Relaxed structures: Rb2NaLiS2

In Rb2NaLiS2, every S atom was replaced by Se or Te. Each began in the structure of Rb2NaLiS2, and the atoms and the lattice relaxed within its symmetry.

Rb2NaLiS2 (P-4m2), relaxed in r2SCAN-L (VASP):
{"group": "P-4m2", "cell": {"a": 4.548, "c": 7.379}, "sites": [["Li", "1b", 0.5, 0.5, 0], ["Na", "1a", 0, 0, 0], ["Rb", "2g", 0, 0.5, 0.3453], ["S", "2g", 0, 0.5, 0.807]]}

Rb2NaLiSe2 (P-4m2), relaxed in r2SCAN-L (VASP):
{"group": "P-4m2", "cell": {"a": 4.753, "c": 7.56}, "sites": [["Li", "1b", 0.5, 0.5, 0], ["Na", "1a", 0, 0, 0], ["Rb", "2g", 0, 0.5, 0.3428], ["Se", "2g", 0, 0.5, 0.8039]]}

Rb2NaLiTe2 (P-4m2), relaxed in r2SCAN-L (VASP):
{"group": "P-4m2", "cell": {"a": 5.053, "c": 8.079}, "sites": [["Li", "1b", 0.5, 0.5, 0], ["Na", "1a", 0, 0, 0], ["Rb", "2g", 0, 0.5, 0.3391], ["Te", "2g", 0, 0.5, 0.7974]]}

Rb2NaLiSe2 (P-4m2), held on the lattice of Rb2NaLiS2, relaxed in PBEsol (Quantum ESPRESSO):
{"group": "P-4m2", "cell": {"a": 4.536, "c": 7.348}, "sites": [["Li", "1b", 0.5, 0.5, 0], ["Na", "1a", 0, 0, 0], ["Rb", "2g", 0, 0.5, 0.3472], ["Se", "2g", 0, 0.5, 0.7976]]}

Rb2NaLiSe2 (P-4m2), held on the lattice of Rb2NaLiS2, relaxed in r2SCAN (VASP):
{"group": "P-4m2", "cell": {"a": 4.582, "c": 7.388}, "sites": [["Li", "1b", 0.5, 0.5, 0], ["Na", "1a", 0, 0, 0], ["Rb", "2g", 0, 0.5, 0.3472], ["Se", "2g", 0, 0.5, 0.8009]]}

Rb2NaLiSe2 (P-4m2), held on the lattice of Rb2NaLiS2, relaxed in r2SCAN-L (VASP):
{"group": "P-4m2", "cell": {"a": 4.548, "c": 7.379}, "sites": [["Li", "1b", 0.5, 0.5, 0], ["Na", "1a", 0, 0, 0], ["Rb", "2g", 0, 0.5, 0.3475], ["Se", "2g", 0, 0.5, 0.7999]]}
